Relaxed structures: Cs4Si3Te3

In Cs4Si3Te3, every Te atom was replaced by S or Se. Each began in the structure of Cs4Si3Te3, and the atoms and the lattice relaxed within its symmetry.

Cs4Si3Te3 (Fmm2), unstable to distortion according to a learned potential, relaxed in PBEsol (GPAW):
{"group": "Fmm2", "cell": {"a": 9.089, "b": 10.973, "c": 16.445}, "sites": [["Cs", "8b", 0.25, 0.25, 0.2272], ["Cs", "8c", 0, 0.2406, 0.4903], ["Si", "4a", 0, 0, 0.8238], ["Si", "8d", 0.2155, 0, 0.9], ["Te", "4a", 0, 0, 0.3379], ["Te", "8d", 0.2378, 0, 0.0516]]}

Cs4Si3S3 (Fmm2), unstable to distortion according to a learned potential, relaxed in PBEsol (GPAW):
{"group": "Fmm2", "cell": {"a": 8.51, "b": 10.308, "c": 15.604}, "sites": [["Cs", "8b", 0.25, 0.25, 0.2223], ["Cs", "8c", 0, 0.2427, 0.4985], ["S", "4a", 0, 0, 0.3499], ["S", "8d", 0.2433, 0, 0.0389], ["Si", "4a", 0, 0, 0.8243], ["Si", "8d", 0.2348, 0, 0.9032]]}

Cs4Si3Se3 (Fmm2), unstable to distortion according to a learned potential, relaxed in PBEsol (GPAW):
{"group": "Fmm2", "cell": {"a": 8.74, "b": 10.539, "c": 15.865}, "sites": [["Cs", "8b", 0.25, 0.25, 0.2235], ["Cs", "8c", 0, 0.2401, 0.4956], ["Se", "4a", 0, 0, 0.3446], ["Se", "8d", 0.2388, 0, 0.0449], ["Si", "4a", 0, 0, 0.8234], ["Si", "8d", 0.2257, 0, 0.902]]}

Cs4Si3Se3 (Fmm2), held on the lattice of Cs4Si3Te3, relaxed in r2SCAN (VASP):
{"group": "Fmm2", "cell": {"a": 9.196, "b": 11.245, "c": 16.763}, "sites": [["Cs", "8b", 0.25, 0.25, 0.2331], ["Cs", "8c", 0, 0.2368, 0.4923], ["Se", "4a", 0, 0, 0.3468], ["Se", "8d", 0.2357, 0, 0.0356], ["Si", "4a", 0, 0, 0.8282], ["Si", "8d", 0.2208, 0, 0.9015]]}

Cs4Si3Se3 (Fmm2), held on the lattice of Cs4Si3Te3, relaxed in PBEsol (GPAW):
{"group": "Fmm2", "cell": {"a": 9.088, "b": 10.973, "c": 16.445}, "sites": [["Cs", "8b", 0.25, 0.25, 0.232], ["Cs", "8c", 0, 0.2387, 0.4925], ["Se", "4a", 0, 0, 0.3463], ["Se", "8d", 0.2376, 0, 0.0382], ["Si", "4a", 0, 0, 0.8262], ["Si", "8d", 0.2244, 0, 0.9009]]}
